Cubic YV4Cu3O12 from first principles

The starting structure is a calculated one from the Materials Cloud three-dimensional crystals database, as copied in the data set Massive Atomic Diversity.

How was it computed?
Structure relaxed by r2SCAN in our DFT code. Relaxed separately: PBEsol (our DFT code).

Computing times, on virtual CPUs of a shared AMD EPYC server
Method | k-points | One run
r2SCAN (our DFT code) | 6×6×6 | 1.8 min on 1 CPU
PBEsol (our DFT code) | 6×6×6 | 64 s on 1 CPU
r2SCAN (our DFT code, second run) | 6×6×6 | 79 s on 1 CPU
mTASK (VASP) | 6×6×6 | not given
One run is the wall time to compute the 20-atom cell from scratch, at fixed geometry with those k-points, plus any analysis of its bands, orbitals and charges, which differs between methods.

r2SCAN tends to overstate a metal's moments. r2SCAN often misses the gap of magnetic compounds like this one. The spins were started parallel, and another order may lie lower.

Where are the atoms?
The crystal is cubic (Im-3). Its primitive cell in fractional coordinates:
a, b, c = 6.313, 6.313, 6.313 Å; α, β, γ = 109.47°, 109.47°, 109.47°
O 0.1802 0.7033 0.8834
O 0.8198 0.2967 0.1166
O 0.8198 0.7033 0.5231
O 0.1802 0.2967 0.4769
O 0.2967 0.1166 0.8198
O 0.7033 0.8834 0.1802
O 0.2967 0.4769 0.1802
O 0.7033 0.5231 0.8198
O 0.4769 0.1802 0.2967
O 0.5231 0.8198 0.7033
O 0.1166 0.8198 0.2967
O 0.8834 0.1802 0.7033
V 0.5 0 0
V 0.5 0.5 0.5
V 0 0.5 0
V 0 0 0.5
Cu 0.5 0.5 0
Cu 0.5 0 0.5
Cu 0 0.5 0.5
Y 0 0 0

What does the calculation predict?
Property | r2SCAN | PBEsol
Formation energy (eV/atom) | −2.286 | n/a
Spin moment per atom (μB) | 0.10 | 0.03
Volume per atom (Å³) | 9.68 | n/a
Bulk modulus (GPa) | 240 | n/a

It has no band gap in r2SCAN, and the states at the Fermi level are mainly V d. Local-orbital PBEsol in the program CP2K has no result, as it didn't converge within the allowed steps. The hybrid HISS in our DFT code has no result, as its electronic state failed the program's own checks.

What has been measured?
The measured lattice constant a is 7.2879 Å (quoted by Tian et al., 2026), while r2SCAN gives 7.289 Å. The measured volume per atom is 9.68 Å³ (quoted by Tian et al., 2026), while r2SCAN gives 9.68 Å³.

What is known of its stability?
At 0 K, the machine-learned potential PET-OMat-S finds no imaginary vibration at the zone centre.